Crystal record: BeHgCuSe3 (Imm2)

This crystal was built from BeHgZnS3 (Imm2; itself made from ZnS by substitution) by replacing Zn by Cu, then replacing S by Se.

The geometry is from r2SCAN (VASP, 500 eV cutoff) under symmetry constraints. Single-point runs followed with the hybrid HSE06 (VASP). Values from PBEsol (VASP) and the machine-learned potential PET-OMat-S follow a separate relaxation.

Computing times, on virtual CPUs of a shared Intel Xeon server
Method | k-points | One run
r2SCAN (VASP) | 10×10×10 | not given
PBEsol (VASP) | 10×10×10 | not given
HSE06 (VASP) | 8×8×8 | not given
PET-OMat-S | n/a | under 1 s on 1 CPU
PBEsol+DMFT (w2dynamics) | 10×10×10 | 12 min on 8 CPUs
One run is the wall time to compute the 6-atom cell from scratch, at fixed geometry with those k-points, plus any analysis of its bands, orbitals and charges, which differs between methods. HSE06 (VASP) takes its exact exchange from every second k-point along each axis. DMFT's k-points and times are for primitive cells, which can have fewer atoms, and one run covers its bands and all the iterations of its loop.

HSE06 tends to make a metal's bands too wide and its moments too large, so a GGA is often nearer to measurement. The density of states is a broadened average over interpolated bands, and can be 20% or more from the value at the Fermi level itself.

The crystal is orthorhombic (Imm2). Its primitive cell in fractional coordinates:
a, b, c = 3.801, 3.846, 9.332 Å; α, β, γ = 101.89°, 78.25°, 90°
Be 0.0077 0.9923 0.9847
Se 0.7338 0.7662 0.5324
Se 0.0759 0.4241 0.8482
Se 0.4398 0.0602 0.1203
Cu 0.656 0.344 0.6881
Hg 0.3368 0.6632 0.3263

Method | Formation energy (eV/atom) | Volume per atom (Å³) | Bulk modulus (GPa) | Density of states at E_F (states/eV per atom)
r2SCAN | −0.391 | 21.77 | n/a | 0.37
HSE06 | n/a | n/a | n/a | 0.21
PBEsol | −0.310 | 21.29 | n/a | 0.36
PET-OMat-S | −0.312 | 22.28 | 59 | n/a

It has no band gap in r2SCAN, and the states at the Fermi level are mainly Se p and Cu d. It has none in HSE06 either. Dynamical mean-field theory (PBEsol+DMFT in w2dynamics; U = 9.4 eV and J = 0.98 eV on Cu d; a static U of 3 eV on Se p) describes the paramagnet at 600 K. Such results depend on U and J, and some true Mott insulators stay metals. The paramagnet is a Fermi liquid. It has a mass enhancement of 1.0 and no large unscreened d moment.

At 0 K, PET-OMat-S finds no imaginary vibration in a supercell of 24 atoms.